Relaxed structures: YNi2Al2

One point defect at a time was put into YNi2Al2: Al-on-Ni antisite (4-fold site); Al interstitial. The perfect cell has 30 atoms. Its lattice was held, and the atoms relaxed.

A neutral Al-on-Ni antisite (4-fold site) in YNi2Al2 (I4/mmm), 30-atom cell, relaxed in r2SCAN:
{"group": "F222", "cell": {"a": 5.732, "b": 17.195, "c": 19.773}, "sites": [["Al", "4a", 0, 0, 0], ["Al", "8g", 0, 0, 0.2502], ["Al", "8h", 0.25, 0.25, 0.5592], ["Al", "16k", 0.002, 0.1683, 0.7498], ["Al", "16k", 0.2321, 0.0856, 0.4319], ["Ni", "4b", 0, 0, 0.5], ["Ni", "8f", 0, 0.1616, 0], ["Ni", "8f", 0, 0.1648, 0.5], ["Ni", "8h", 0.25, 0.25, 0.6813], ["Ni", "16k", 0.2492, 0.0846, 0.3143], ["Y", "8h", 0.25, 0.25, 0.1216], ["Y", "16k", 0.2422, 0.0844, 0.8761]]}

A neutral Al-on-Ni antisite (4-fold site) in YNi2Al2 (I4/mmm), 30-atom cell, relaxed in PBEsol:
{"group": "F222", "cell": {"a": 5.702, "b": 17.105, "c": 19.679}, "sites": [["Al", "4b", 0, 0, 0.5], ["Al", "8g", 0, 0, 0.2496], ["Al", "8h", 0.25, 0.25, 0.0595], ["Al", "16k", 0.0021, 0.1684, 0.2497], ["Al", "16k", 0.2312, 0.0855, 0.9314], ["Ni", "4a", 0, 0, 0], ["Ni", "8f", 0, 0.1611, 0.5], ["Ni", "8f", 0, 0.1647, 0], ["Ni", "8h", 0.25, 0.25, 0.181], ["Ni", "16k", 0.2498, 0.0846, 0.8143], ["Y", "8h", 0.25, 0.25, 0.6212], ["Y", "16k", 0.2416, 0.0846, 0.3761]]}

A neutral Al interstitial in YNi2Al2 (I4/mmm), 30-atom cell, relaxed in r2SCAN:
31
Lattice="4.0528 4.0528 0 8.1057 -4.0528 0 2.0264 2.0264 -9.8865" pbc="T T T"
Al 4.053 2.026 -9.87
Ni 8.106 0 -8.554
Ni 12.166 0.037 -8.603
Ni 8.098 4.016 -8.603
Al 6.079 4.053 -7.551
Y 10.132 2.026 -7.393
Y 10.127 -1.461 -7.331
Y 6.084 1.461 -7.331
Al 4.052 -0.134 -6.118
Al 12.159 0.134 -6.118
Al 8.106 0 -6.036
Ni 6.079 4.053 -5.058
Ni 4.053 2.026 -5.006
Ni 6.045 -0.072 -4.899
Ni 10.166 0.072 -4.899
Ni 8.041 -1.985 -4.845
Ni 8.17 1.985 -4.845
Al 2.03 2.026 -3.775
Al 6.076 2.026 -3.775
Al 10.132 2.026 -3.577
Y 4.017 -0.007 -2.588
Y 8.106 0 -2.565
Y 4.089 4.059 -2.588
Ni 2.033 1.993 -1.375
Ni 6.073 2.06 -1.375
Ni 6.079 -2.026 -1.265
Al 4.053 2.026 -0.175
Al 8.122 -1.933 -0.07
Al 8.09 1.933 -0.07
Al 6.054 0.004 -0.035
Al 10.157 -0.004 -0.035

A neutral Al interstitial in YNi2Al2 (I4/mmm), 30-atom cell, relaxed in PBEsol:
31
Lattice="4.0317 4.0317 0 8.0634 -4.0317 0 2.0158 2.0158 -9.8396" pbc="T T T"
Al 4.032 2.016 -9.82
Ni 12.09 0.039 -8.56
Ni 8.068 3.993 -8.56
Ni 8.063 0 -8.508
Al 6.048 4.032 -7.523
Y 10.079 2.016 -7.358
Y 10.088 -1.456 -7.283
Y 6.039 1.456 -7.283
Al 12.09 0.149 -6.089
Al 8.069 3.883 -6.089
Al 8.063 0 -6.038
Ni 4.032 2.016 -4.999
Ni 6.048 4.032 -5.027
Ni 6.024 -0.077 -4.875
Ni 10.103 0.077 -4.875
Ni 8 -1.958 -4.816
Ni 8.127 1.958 -4.816
Al 2.026 2.02 -3.75
Al 6.037 2.012 -3.75
Al 10.079 2.016 -3.547
Y 3.991 -0.01 -2.585
Y 8.063 0 -2.551
Y 4.073 4.042 -2.585
Ni 2.013 1.983 -1.373
Ni 6.05 2.048 -1.373
Ni 6.048 -2.016 -1.255
Al 4.032 2.016 -0.195
Al 8.076 -1.929 -0.068
Al 8.05 1.929 -0.068
Al 6.008 0.004 -0.033
Al 10.119 -0.004 -0.033
